Computed properties of Y2AlCoO6 (P-6m2)

This crystal was built from Y2MnFeO6 (P-6m2; itself made from YMnO3 by substitution) by replacing Fe by Co, then replacing Mn by Al.

How was it computed?
The DFT code relaxed the cell in PBEsol, with the DFT code's soft PAW datasets, plane waves to 420 eV, Gaussian smearing of 0.1 eV. That geometry also served for r2SCAN. A copy was also relaxed with the machine-learned potential MACE-MPA-0.

Computing times, on virtual CPUs of a shared Intel Xeon (Granite Rapids) server
Method | k-points | One run
PBEsol | 10×10×3 | 87 s on 1 CPU
r2SCAN | 10×10×3 | 3 min on 1 CPU
MACE-MPA-0 | n/a | under 1 s on 1 CPU
One run is the wall time to compute the 10-atom cell from scratch, at fixed geometry with those k-points, plus any analysis of its bands, orbitals and charges, which differs between methods.

A machine-learned potential finds that this structure, once disturbed, distorts and gains at least 12 meV per atom. The density of states is a broadened average over interpolated bands, and can be 20% or more from the value at the Fermi level itself. PBEsol often misses the gap of magnetic compounds like this one. Bulk Y2AlCoO6 was computed with parallel spins. At its relaxed geometry under PBEsol, the lower of two antiparallel starts ends about 20 meV per magnetic atom lower, so the moment, gap and stability given are not the ground state's.

What does the calculation predict?
Property | Method and value
Formation energy (eV/atom) | PBEsol gives −2.764
Spin moment per atom (μB) | PBEsol gives 0.19, r2SCAN gives 0.40
Volume per atom (Å³) | PBEsol gives 11.73, MACE-MPA-0 gives 12.38
Bulk modulus (GPa) | MACE-MPA-0 gives 158
Density of states at E_F (states/eV per atom) | PBEsol gives 0.39, r2SCAN gives 0.31

It has no band gap in PBEsol, and the states at the Fermi level are mainly Co d.

What is known of its stability?
At 0 K, MACE-MPA-0 finds it unstable, with imaginary vibration in a supercell of 40 atoms (down to 97i cm⁻¹).

Where are the atoms?
The crystal is hexagonal, P-6m2 (No. 187), with a = 3.456 Å, c = 11.336 Å. Its sites are O 2h (1/3, 2/3, 0.1620), 2i (2/3, 1/3, 0.3409), 1a (0, 0, 0), 1b (0, 0, 1/2); Al 1f (2/3, 1/3, 1/2); Co 1c (1/3, 2/3, 0); Y 2g (0, 0, 0.2502).